Relaxed structures: TaWMoS6

In a sheet of TaWMoS6, one S atom in 30 (next to 1 Ta and 2 W) was replaced by P, Se or Br. All runs used one cell of 45 atoms, in which the atoms and the in-plane lattice relaxed.

P substituting for S (next to 1 Ta and 2 W) in a sheet of TaWMoS6, 1 in 30, relaxed in r2SCAN:
45
Lattice="6.7707 9.5746 0 -9.8414 6.3767 0 0 0 16.1616" pbc="T T F"
S -4.973 5.653 6.519
S 3.653 5.671 6.527
S 0.636 6.741 6.547
P -2.419 7.806 6.536
S -5.59 8.856 6.519
S 3.047 8.858 6.532
S 0.022 9.928 6.547
S 2.426 12.042 6.527
S -1.187 1.428 6.553
S 1.231 3.55 6.552
S -1.812 4.62 6.552
S -7.999 6.731 6.555
S -3.037 10.989 6.552
S -0.61 13.112 6.552
S -3.643 14.185 6.553
W -0.572 3.199 8.083
Ta -3.728 4.248 8.07
Mo -6.796 5.305 8.086
Mo 1.824 5.314 8.089
W -9.806 6.384 8.086
W -1.174 6.41 8.075
Ta -4.352 7.434 8.065
Ta 4.286 7.443 8.084
Mo -7.411 8.502 8.086
Mo 1.22 8.506 8.087
W -1.781 9.564 8.075
Ta -4.955 10.623 8.07
Ta 3.672 10.631 8.084
Mo 0.596 11.694 8.089
W -2.414 12.768 8.083
S -1.185 1.43 9.616
S 1.229 3.548 9.62
S -1.812 4.619 9.599
S -4.957 5.66 9.642
S 3.663 5.663 9.635
S -7.996 6.732 9.618
S 0.63 6.745 9.626
S -2.423 7.805 9.62
S -5.572 8.856 9.642
S 3.049 8.858 9.638
S 0.018 9.922 9.626
S -3.039 10.99 9.599
S 2.433 12.053 9.635
S -0.612 13.113 9.62
S -3.64 14.183 9.616

P substituting for S (next to 1 Ta and 2 W) in a sheet of TaWMoS6, 1 in 30, relaxed in PBEsol:
45
Lattice="6.685 9.459 0 -9.7189 6.3012 0 0 0 16.1616" pbc="T T F"
S -1.173 1.409 6.545
S 1.219 3.508 6.545
S -1.787 4.566 6.542
S -4.917 5.589 6.512
S 3.602 5.597 6.52
S -7.894 6.652 6.547
S 0.632 6.661 6.542
P -2.387 7.713 6.517
S -5.524 8.746 6.512
S 3.002 8.75 6.528
S 0.026 9.81 6.542
S -2.998 10.857 6.542
S 2.389 11.9 6.52
S -0.6 12.956 6.545
S -3.6 14.016 6.545
W -0.568 3.16 8.082
Ta -3.675 4.204 8.07
Mo -6.71 5.242 8.085
Mo 1.802 5.248 8.089
W -9.684 6.308 8.085
W -1.165 6.334 8.077
Ta -4.297 7.345 8.069
Ta 4.232 7.348 8.085
Mo -7.318 8.402 8.085
Mo 1.205 8.404 8.089
W -1.764 9.447 8.077
Ta -4.885 10.492 8.07
Ta 3.624 10.508 8.085
Mo 0.588 11.556 8.089
W -2.388 12.615 8.082
S -1.17 1.412 9.624
S 1.217 3.505 9.627
S -1.788 4.562 9.61
S 3.614 5.588 9.642
S -7.892 6.653 9.624
S 0.625 6.662 9.633
S -2.394 7.711 9.629
S 3.006 8.751 9.643
S 0.019 9.806 9.633
S -3.001 10.861 9.61
S 2.396 11.913 9.642
S -0.603 12.958 9.627
S -3.597 14.015 9.624
S -4.903 5.594 9.651
S -5.51 8.746 9.651

Se substituting for S (next to 1 Ta and 2 W) in a sheet of TaWMoS6, 1 in 30, relaxed in r2SCAN:
45
Lattice="6.7644 9.5914 0 -9.8418 6.3946 0 0 0 16.1616" pbc="T T F"
Se -2.423 7.823 6.37
S -4.972 5.665 6.533
S 3.654 5.677 6.536
S 0.637 6.742 6.547
S -5.591 8.88 6.533
S 3.044 8.875 6.539
S 0.018 9.962 6.547
S 2.423 12.072 6.536
S -1.186 1.424 6.564
S 1.229 3.548 6.561
S -1.8 4.607 6.555
S -7.999 6.749 6.563
S -3.038 11.04 6.555
S -0.619 13.148 6.561
S -3.651 14.224 6.564
W -0.579 3.2 8.092
Ta -3.72 4.252 8.089
Mo -6.795 5.323 8.093
Mo 1.824 5.32 8.089
W -9.802 6.402 8.097
W -1.171 6.383 8.067
Ta -4.364 7.449 8.073
Ta 4.279 7.452 8.092
Mo -7.41 8.521 8.093
Mo 1.206 8.521 8.081
W -1.795 9.624 8.067
Ta -4.953 10.657 8.089
Ta 3.662 10.655 8.092
Mo 0.591 11.724 8.089
W -2.427 12.8 8.092
S -2.419 7.823 9.55
S -1.19 1.427 9.625
S 1.229 3.553 9.624
S -1.802 4.631 9.613
S -4.957 5.676 9.638
S 3.653 5.675 9.644
S -7.995 6.75 9.628
S 0.617 6.75 9.612
S -5.573 8.875 9.638
S 3.033 8.873 9.638
S 0.001 9.947 9.612
S -3.031 11.017 9.613
S 2.422 12.073 9.644
S -0.617 13.143 9.624
S -3.652 14.219 9.625

Se substituting for S (next to 1 Ta and 2 W) in a sheet of TaWMoS6, 1 in 30, relaxed in PBEsol:
45
Lattice="6.6804 9.4774 0 -9.7215 6.3199 0 0 0 16.1616" pbc="T T F"
Se -2.395 7.73 6.361
S -1.778 4.554 6.547
S -4.916 5.599 6.526
S 3.604 5.608 6.53
S 0.631 6.664 6.542
S -5.527 8.773 6.526
S 2.999 8.769 6.53
S 0.019 9.844 6.542
S -3.002 10.909 6.547
S 2.388 11.928 6.53
S -1.172 1.408 6.555
S 1.219 3.507 6.554
S -7.898 6.671 6.557
S -0.607 12.994 6.554
S -3.607 14.055 6.555
W -0.572 3.162 8.092
Ta -3.674 4.206 8.088
Mo -6.71 5.261 8.092
Mo 1.803 5.257 8.089
W -9.686 6.327 8.096
W -1.162 6.309 8.069
Ta -4.306 7.362 8.075
Ta 4.226 7.366 8.092
Mo -7.318 8.421 8.092
Mo 1.192 8.421 8.081
W -1.778 9.508 8.069
Ta -4.891 10.528 8.088
Ta 3.617 10.527 8.092
Mo 0.585 11.585 8.089
W -2.398 12.649 8.092
S -1.175 1.412 9.633
S 1.22 3.512 9.629
S -1.78 4.576 9.621
S -4.903 5.609 9.646
S 3.603 5.607 9.649
S -7.894 6.672 9.632
S 0.613 6.671 9.618
S -2.39 7.731 9.565
S -5.511 8.769 9.646
S 2.989 8.767 9.646
S 0.005 9.831 9.618
S -2.995 10.888 9.621
S 2.386 11.929 9.649
S -0.605 12.989 9.629
S -3.608 14.05 9.633

Br substituting for S (next to 1 Ta and 2 W) in a sheet of TaWMoS6, 1 in 30, relaxed in r2SCAN:
45
Lattice="6.7503 9.59 0 -9.8282 6.3986 0 0 0 16.1616" pbc="T T F"
Br -2.428 7.823 6.257
S -4.969 5.675 6.53
S 0.635 6.731 6.549
S -5.585 8.874 6.53
S 3.013 8.871 6.541
S 0.011 9.974 6.549
S -1.193 1.424 6.569
S 1.24 3.541 6.559
S -1.786 4.582 6.553
S 3.662 5.672 6.555
S -8.001 6.75 6.568
S -3.035 11.071 6.553
S 2.428 12.082 6.555
S -0.612 13.161 6.559
S -3.657 14.224 6.569
W -0.559 3.19 8.093
Ta -3.71 4.292 8.092
Mo -6.785 5.332 8.094
Mo 1.825 5.314 8.09
W -9.809 6.402 8.103
W -1.176 6.357 8.063
Ta -4.352 7.453 8.081
Ta 4.258 7.469 8.102
Mo -7.399 8.519 8.094
Mo 1.175 8.517 8.087
W -1.81 9.649 8.063
Ta -4.93 10.626 8.092
Ta 3.649 10.635 8.102
Mo 0.59 11.732 8.09
W -2.413 12.819 8.093
S -2.421 7.825 9.515
S -1.193 1.434 9.633
S 1.24 3.548 9.629
S -1.781 4.626 9.616
S -4.955 5.699 9.649
S 3.657 5.667 9.639
S 0.595 6.731 9.615
S -7.993 6.752 9.628
S -5.563 8.857 9.649
S -0.027 9.96 9.615
S -3.014 11.033 9.616
S 2.422 12.085 9.639
S -0.61 13.155 9.629
S -3.653 14.214 9.633
S 2.999 8.868 9.654

Br substituting for S (next to 1 Ta and 2 W) in a sheet of TaWMoS6, 1 in 30, relaxed in PBEsol:
45
Lattice="6.6683 9.4766 0 -9.71 6.3237 0 0 0 16.1616" pbc="T T F"
Br -2.397 7.732 6.282
S -1.77 4.534 6.541
S -4.911 5.604 6.523
S 3.608 5.601 6.54
S 0.635 6.655 6.542
S -5.521 8.774 6.523
S 2.979 8.766 6.54
S 0.018 9.857 6.542
S -3.002 10.933 6.541
S 2.388 11.939 6.54
S -1.176 1.403 6.561
S 1.223 3.5 6.553
S -7.893 6.673 6.56
S -0.607 13.005 6.553
S -3.613 14.061 6.561
W -0.565 3.153 8.092
Ta -3.66 4.232 8.092
Mo -6.7 5.268 8.093
Mo 1.803 5.251 8.088
W -9.681 6.329 8.101
W -1.161 6.287 8.064
Ta -4.304 7.364 8.082
Ta 4.209 7.364 8.1
Mo -7.307 8.422 8.093
Mo 1.167 8.418 8.086
W -1.785 9.532 8.064
Ta -4.869 10.512 8.092
Ta 3.6 10.525 8.1
Mo 0.582 11.594 8.088
W -2.395 12.663 8.092
S -2.388 7.733 9.532
S -1.176 1.413 9.638
S 1.222 3.506 9.632
S -1.764 4.576 9.626
S 3.601 5.596 9.65
S -7.885 6.675 9.633
S 0.596 6.654 9.62
S -0.018 9.843 9.62
S -2.981 10.897 9.626
S 2.38 11.941 9.65
S -0.605 12.998 9.632
S -3.609 14.051 9.638
S -4.898 5.626 9.653
S -5.501 8.758 9.653
S 2.965 8.764 9.652
